Mn3Fe4AgO12 (C2/m)

The starting structure is that of NaV4Mn3O12 (R-3), with Na replaced by Ag, and V replaced by Fe.

Method
VASP relaxed the atoms and the lattice in PBE+U, with PBE PAW potentials (O, Mn_pv, Fe_pv, Ag), a 520 eV cutoff, Gaussian smearing of 0.05 eV, U = 3.9 eV on Mn d, U = 5.3 eV on Fe d and 4×4×4 k-points along the computed cell's own vectors. r2SCAN was run once at that geometry, with no U, from the same starting spins. The spins are collinear and spin–orbit coupling is left out, so no moment has an orbital part. An atom's moment is the part within a sphere round it, so the atoms' moments needn't add up to the cell's. In a test, such moments on V to Ni lay typically 0.2 to 0.4 μB from measured ordered moments. In a test, a search of spin orders like the one below ended with antiparallel spins for three in four known antiferromagnets, and with parallel ones for seven in eight ferromagnets.

Computing times, on virtual CPUs of a shared server
Method | k-points | Work | Runs | Total CPU time
PBE+U (VASP) | 4×4×4 | 1 cell of 20 atoms, relaxed | 11 | 3.1 h
r2SCAN (VASP) | 4×4×4 | 1 cell of 20 atoms, fixed geometry | 1 | 44 min
A total includes any relaxation, mostly from another method's geometry, and further runs for band edges, spin states, other properties or references, whose cells and meshes can differ.

In a metal, r2SCAN tends to overstate moments. The PBE+U formation energy is against the pure elements, each relaxed by the same method but with no U on Mn or Fe. It includes the fitted corrections of Wang et al. (2021) that the Materials Project uses: −0.687 eV for each O, −1.668 eV for each Mn and −2.256 eV for each Fe. In a test on known compounds, such values lay typically 0.05 eV per atom from measured enthalpies, and over 0.18 in one case of ten. It doesn't show whether the crystal is stable against other compounds.

Structure
The crystal is monoclinic (C2/m). Its 20-atom cell in JSON:
{"lattice_angstrom": [[5.3265, 3.0633, 2.1418], [-5.3375, 3.0468, 2.1921], [-0.0198, -6.1271, 2.1911]], "species": ["O", "O", "O", "O", "O", "O", "O", "O", "O", "O", "O", "O", "Mn", "Mn", "Mn", "Fe", "Fe", "Fe", "Fe", "Ag"], "fractional": [[0.3223, 0.5084, 0.1861], [0.3091, 0.1411, 0.8321], [0.6909, 0.8589, 0.1679], [0.6777, 0.4916, 0.8139], [0.1812, 0.3182, 0.4944], [0.8238, 0.3182, 0.137], [0.1762, 0.6818, 0.863], [0.8188, 0.6818, 0.5056], [0.4964, 0.1788, 0.3151], [0.1363, 0.8212, 0.3176], [0.8637, 0.1788, 0.6824], [0.5036, 0.8212, 0.6849], [0.5, 0.5, 0.0], [0.0, 0.5, 0.5], [0.5, 0.0, 0.5], [0.5, 0.5, 0.5], [0.0, 0.5, 0.0], [0.5, 0.0, 0.0], [0.0, 0.0, 0.5], [0.0, 0.0, 0.0]]}

Spin moments in μB, in the same order of atoms:
PBE+U: −0.03 −0.30 −0.30 −0.03 −0.10 −0.10 −0.10 −0.10 −0.05 −0.05 −0.05 −0.05 3.85 3.86 −3.86 4.17 4.17 −4.26 −4.26 −0.19
r2SCAN: 0.02 −0.14 −0.14 0.02 −0.02 −0.02 −0.02 −0.02 0.04 0.04 0.04 0.04 3.69 3.71 −3.70 3.76 3.76 −3.86 −3.86 −0.02

Results
Property | Method and value
Net spin moment of the 20-atom cell | PBE+U gives 2.19 μB, r2SCAN gives 3.47 μB
Formation energy | PBE+U gives −1.565 eV/atom
Volume | PBE+U gives 10.65 Å³ per atom

In PBE+U the state given has antiparallel spins that don't cancel, and no gap or one of under 0.1 eV. Its spins started with sizes of 5 μB on Mn and 5 μB on Fe. The crystal was first relaxed from a start with parallel spins, and two other patterns of signs were then tried at that geometry. The lower lay 2 meV per atom of Fe or Mn below the first state, so it was relaxed in its turn and is the one given. The first had parallel spins, with a net moment of 30.05 μB for this cell. So small a difference leaves the true order open. The relaxation kept the symmetry of the atoms and their starting spins. Any distortions of under 0.02 Å were then averaged out. The crystal started in the space group R-3 and ended in C2/m. That change may belong to this one state at 0 K, and need not be seen in a sample. r2SCAN reached another spin state than PBE+U did.